Relaxed structures: HfSi2

In HfSi2, every Hf atom was replaced by Ti or Zr. Each began in the structure of HfSi2, and the atoms and the lattice relaxed within its symmetry.

HfSi2 (Cmcm), relaxed in PBE (VASP):
{"group": "Cmcm", "cell": {"a": 3.682, "b": 14.598, "c": 3.658}, "sites": [["Hf", "4c", 0, 0.1055, 0.75], ["Si", "4c", 0, 0.2503, 0.25], ["Si", "4c", 0, 0.4459, 0.75]]}

HfSi2 (Cmcm), relaxed in LDA (SIESTA):
{"group": "Cmcm", "cell": {"a": 3.627, "b": 14.228, "c": 3.614}, "sites": [["Hf", "4c", 0, 0.1047, 0.75], ["Si", "4c", 0, 0.2503, 0.25], ["Si", "4c", 0, 0.4447, 0.75]]}

TiSi2 (Cmcm), relaxed in PBE (VASP):
{"group": "Cmcm", "cell": {"a": 3.547, "b": 13.556, "c": 3.578}, "sites": [["Si", "4c", 0, 0.2498, 0.75], ["Si", "4c", 0, 0.4409, 0.25], ["Ti", "4c", 0, 0.1032, 0.25]]}

TiSi2 (Cmcm), held on the lattice of HfSi2, relaxed in PBE (VASP):
{"group": "Cmcm", "cell": {"a": 3.682, "b": 14.598, "c": 3.658}, "sites": [["Si", "4c", 0, 0.2502, 0.25], ["Si", "4c", 0, 0.4441, 0.75], ["Ti", "4c", 0, 0.107, 0.75]]}
